Crystal record: Hf2Pt2Se5Te3 (Pm)

The starting structure is that of HfSe2 (P-3m1), with 1/2 of the Hf replaced by Pt and 3/8 of the Se replaced by Te in one ordered arrangement.

VASP relaxed the cell in rev-vdW-DF2, with PBE PAW potentials (Se, Te, Hf_pv, Pt), a 450 eV cutoff, Gaussian smearing of 0.1 eV. That geometry also served for r2SCAN+rVV10 (VASP).

Computing times, on virtual CPUs of a shared AMD EPYC server
Method | k-points | One run
rev-vdW-DF2 (VASP) | 5×8×3 | 1.9 min on 4 CPUs
r2SCAN+rVV10 (VASP) | 5×8×3 | 6.6 min on 2 CPUs
HSE06 (VASP) | 3×4×1 | 5.9 min on 6 CPUs
One run is the wall time to compute the 12-atom cell from scratch, at fixed geometry with those k-points, plus any analysis of its bands, orbitals and charges, which differs between methods.

The density of states is a broadened average over interpolated bands, and can be 20% or more from the value at the Fermi level itself.

The crystal is monoclinic (Pm). Its primitive cell in POSCAR format:
Hf2Pt2Se5Te3
1.0
6.2316 0 -0.2152
0 3.8058 0
-0.4228 0 12.505
Se Te Hf Pt
5 3 2 2
Direct
0.6877 0 0.6221
0.646 0 0.1138
0.8268 0.5 0.3429
0.1751 0.5 0.1598
0.3547 0 0.3909
0.8051 0.5 0.8852
0.1972 0.5 0.6153
0.314 0 0.8636
0.0401 0 0.0295
0.9534 0 0.4755
0.4572 0.5 0.0058
0.5426 0.5 0.4957

Method | Formation energy (eV/atom) | Volume per atom (Å³) | Density of states within 0.4 eV of E_F (states/eV per atom)
rev-vdW-DF2 | −0.694 | 24.69 | 0.27
r2SCAN+rVV10 | n/a | n/a | 0.22

It has no band gap in rev-vdW-DF2.